Relaxed structures: Sb2Te3

In a sheet of Sb2Te3, every Sb atom was replaced by In or Bi. Each began in the structure of Sb2Te3, and the atoms and the in-plane lattice relaxed within its symmetry.

A sheet of In2Te3, held on the lattice of Sb2Te3, relaxed in PBEsol (GPAW):
5
Lattice="4.224 0 0 -2.112 3.6581 0 0 0 20.3512" pbc="T T F"
Te 0 2.439 6.717
In 2.112 1.219 8.211
Te 0 0 10.176
In 0 2.439 12.14
Te 2.112 1.219 13.634
